Relaxed structures: Zr2VRu3Si3

Biaxial strain was applied to Zr2VRu3Si3 in the (001) plane. Positive strain is tensile. Indices refer to the conventional cell of the ordered crystal (Amm2). On the hexagonal axes of the simpler crystal in which V and Zr aren't told apart, (001) is of the type {11-20}. The atoms and the rest of the lattice relaxed, so that the only stress is the imposed one.

Zr2VRu3Si3 (Amm2), -1% biaxial strain in the (001) plane, spin-polarized, relaxed in PBEsol (GPAW):
{"group": "Amm2", "cell": {"a": 3.598, "b": 10.997, "c": 6.676}, "sites": [["Ru", "2a", 0, 0, 0.2406], ["Ru", "4d", 0, 0.1259, 0.8772], ["Si", "2b", 0.5, 0, 0.9758], ["Si", "4d", 0, 0.1558, 0.5095], ["V", "2b", 0.5, 0, 0.583], ["Zr", "4e", 0.5, 0.2044, 0.2137]]}

Zr2VRu3Si3 (Amm2), +1% biaxial strain in the (001) plane, spin-polarized, relaxed in PBEsol (GPAW):
{"group": "Amm2", "cell": {"a": 3.67, "b": 11.219, "c": 6.569}, "sites": [["Ru", "2a", 0, 0, 0.2434], ["Ru", "4d", 0, 0.1245, 0.8785], ["Si", "2b", 0.5, 0, 0.9775], ["Si", "4d", 0, 0.1564, 0.5089], ["V", "2b", 0.5, 0, 0.5798], ["Zr", "4e", 0.5, 0.2055, 0.2123]]}

Zr2VRu3Si3 (Amm2), +2% biaxial strain in the (001) plane, spin-polarized, relaxed in PBEsol (GPAW):
{"group": "Amm2", "cell": {"a": 3.707, "b": 11.33, "c": 6.518}, "sites": [["Ru", "2a", 0, 0, 0.755], ["Ru", "4d", 0, 0.1239, 0.1206], ["Si", "2b", 0.5, 0, 0.0222], ["Si", "4d", 0, 0.1567, 0.4911], ["V", "2b", 0.5, 0, 0.4225], ["Zr", "4e", 0.5, 0.2059, 0.7884]]}

Zr2VRu3Si3 (Amm2), +2% biaxial strain in the (001) plane, other dimensions held, spin-polarized, relaxed in PBEsol (GPAW):
{"group": "Amm2", "cell": {"a": 3.707, "b": 11.33, "c": 6.621}, "sites": [["Ru", "2a", 0, 0, 0.2432], ["Ru", "4d", 0, 0.1242, 0.8788], ["Si", "2b", 0.5, 0, 0.9777], ["Si", "4d", 0, 0.1564, 0.509], ["V", "2b", 0.5, 0, 0.5795], ["Zr", "4e", 0.5, 0.2054, 0.2121]]}
